Relaxed structures: IrCo5Al6

Films of IrCo5Al6 with (010) faces were cut to different thicknesses. Each has the bulk's composition, and bare surfaces. Indices refer to the conventional cell of the ordered crystal (Cmmm). On the cubic axes of the simpler crystal in which Co and Ir aren't told apart, (010) is of the type {110}. The in-plane lattice was held at the bulk's, and all atoms relaxed.

IrCo5Al6 (Cmmm), relaxed in r2SCAN:
{"group": "Cmmm", "cell": {"a": 4.042, "b": 12.126, "c": 5.719}, "sites": [["Al", "4l", 0, 0.5, 0.2404], ["Al", "8n", 0, 0.1701, 0.2462], ["Co", "2a", 0, 0, 0], ["Co", "4i", 0, 0.3333, 0], ["Co", "4j", 0, 0.3328, 0.5], ["Ir", "2d", 0, 0, 0.5]]}

The (010) surface of IrCo5Al6 (Cmmm), 6.1 Å film, relaxed in r2SCAN:
12
Lattice="5.7189 0 0 0 4.042 0 0 0 17.1266" pbc="T T F"
Al 1.406 2.021 6.442
Al 4.313 2.021 6.442
Co 0 0 6.619
Co 2.859 0 6.613
Al 1.379 0 8.563
Al 4.34 0 8.563
Co 0 2.021 8.563
Ir 2.859 2.021 8.563
Co 0 0 10.508
Co 2.859 0 10.514
Al 1.406 2.021 10.685
Al 4.313 2.021 10.685

The (010) surface of IrCo5Al6 (Cmmm), 6.1 Å film, relaxed in PBEsol:
12
Lattice="5.7146 0 0 0 4.041 0 0 0 17.1266" pbc="T T F"
Al 1.405 2.02 6.435
Al 4.309 2.02 6.435
Co 0 0 6.617
Co 2.857 0 6.622
Al 1.373 0 8.563
Al 4.341 0 8.563
Co 0 2.02 8.563
Ir 2.857 2.02 8.563
Co 0 0 10.509
Co 2.857 0 10.504
Al 1.405 2.02 10.691
Al 4.309 2.02 10.691

The (010) surface of IrCo5Al6 (Cmmm), 12.1 Å film, relaxed in r2SCAN:
24
Lattice="5.7189 0 0 0 4.042 0 0 0 23.1861" pbc="T T F"
Al 1.406 2.021 6.415
Al 4.313 2.021 6.415
Co 0 0 6.618
Co 2.859 0 6.616
Al 1.377 0 8.539
Al 4.342 0 8.539
Co 0 2.021 8.597
Ir 2.859 2.021 8.586
Co 0 0 10.589
Co 2.859 0 10.597
Al 1.409 2.021 10.618
Al 4.31 2.021 10.618
Al 1.409 0 12.568
Al 4.31 0 12.568
Co 0 2.021 12.597
Co 2.859 2.021 12.589
Co 0 0 14.589
Ir 2.859 0 14.6
Al 1.377 2.021 14.647
Al 4.342 2.021 14.647
Co 0 2.021 16.568
Co 2.859 2.021 16.57
Al 1.406 0 16.771
Al 4.313 0 16.771

The (010) surface of IrCo5Al6 (Cmmm), 12.1 Å film, relaxed in PBEsol:
24
Lattice="5.7146 0 0 0 4.041 0 0 0 23.1861" pbc="T T F"
Al 1.407 2.02 6.407
Al 4.307 2.02 6.407
Co 0 0 6.623
Co 2.857 0 6.629
Al 1.373 0 8.55
Al 4.341 0 8.55
Co 0 2.02 8.596
Ir 2.857 2.02 8.583
Co 0 0 10.591
Co 2.857 0 10.594
Al 1.409 2.02 10.619
Al 4.306 2.02 10.619
Al 1.409 0 12.567
Al 4.306 0 12.567
Co 0 2.02 12.596
Co 2.857 2.02 12.592
Co 0 0 14.59
Ir 2.857 0 14.604
Al 1.373 2.02 14.636
Al 4.341 2.02 14.636
Co 0 2.02 16.563
Co 2.857 2.02 16.557
Al 1.407 0 16.779
Al 4.307 0 16.779

The (010) surface of IrCo5Al6 (Cmmm), 18.2 Å film, relaxed in r2SCAN:
36
Lattice="5.7189 0 0 0 4.042 0 0 0 29.2456" pbc="T T F"
Al 1.407 2.021 6.414
Al 4.312 2.021 6.414
Co 0 0 6.618
Co 2.859 0 6.618
Al 1.376 0 8.539
Al 4.342 0 8.539
Co 0 2.021 8.599
Ir 2.859 2.021 8.588
Co 0 0 10.594
Co 2.859 0 10.604
Al 1.408 2.021 10.614
Al 4.311 2.021 10.614
Al 1.409 0 12.557
Al 4.31 0 12.557
Co 0 2.021 12.607
Co 2.859 2.021 12.603
Co 0 0 14.623
Ir 2.859 0 14.623
Al 1.376 2.021 14.623
Al 4.343 2.021 14.623
Co 0 2.021 16.639
Co 2.859 2.021 16.643
Al 1.409 0 16.688
Al 4.31 0 16.688
Co 2.859 0 18.641
Al 1.408 2.021 18.632
Al 4.311 2.021 18.632
Co 0 0 18.652
Co 0 2.021 20.647
Al 1.376 0 20.707
Al 4.342 0 20.707
Ir 2.859 2.021 20.657
Co 0 0 22.628
Co 2.859 0 22.627
Al 1.407 2.021 22.831
Al 4.312 2.021 22.831

The (010) surface of IrCo5Al6 (Cmmm), 18.2 Å film, relaxed in PBEsol:
36
Lattice="5.7146 0 0 0 4.041 0 0 0 29.2456" pbc="T T F"
Al 1.408 2.02 6.405
Al 4.307 2.02 6.405
Co 0 0 6.625
Co 2.857 0 6.633
Al 1.373 0 8.55
Al 4.342 0 8.55
Co 0 2.02 8.599
Ir 2.857 2.02 8.586
Co 0 0 10.596
Co 2.857 0 10.602
Al 1.408 2.02 10.617
Al 4.307 2.02 10.617
Al 1.408 0 12.558
Al 4.307 0 12.558
Co 0 2.02 12.607
Co 2.857 2.02 12.608
Co 0 0 14.623
Ir 2.857 0 14.623
Al 1.373 2.02 14.623
Al 4.342 2.02 14.623
Co 0 2.02 16.639
Co 2.857 2.02 16.638
Al 1.408 0 16.688
Al 4.307 0 16.688
Co 0 0 18.65
Co 2.857 0 18.643
Al 1.408 2.02 18.628
Al 4.307 2.02 18.628
Co 0 2.02 20.647
Al 1.373 0 20.696
Al 4.342 0 20.696
Ir 2.857 2.02 20.66
Co 0 0 22.621
Co 2.857 0 22.613
Al 1.408 2.02 22.841
Al 4.307 2.02 22.841
